Relaxed structures: CuAlTe2

In CuAlTe2, every Al atom was replaced by Ga or In. Each began in the structure of CuAlTe2, and the atoms and the lattice relaxed within its symmetry.

CuGaTe2 (I-42d), held on the lattice of CuAlTe2, relaxed in PBEsol:
{"group": "I-42d", "cell": {"a": 5.995, "c": 11.943}, "sites": [["Cu", "4a", 0, 0, 0], ["Ga", "4b", 0, 0, 0.5], ["Te", "8d", 0.2354, 0.75, 0.125]]}
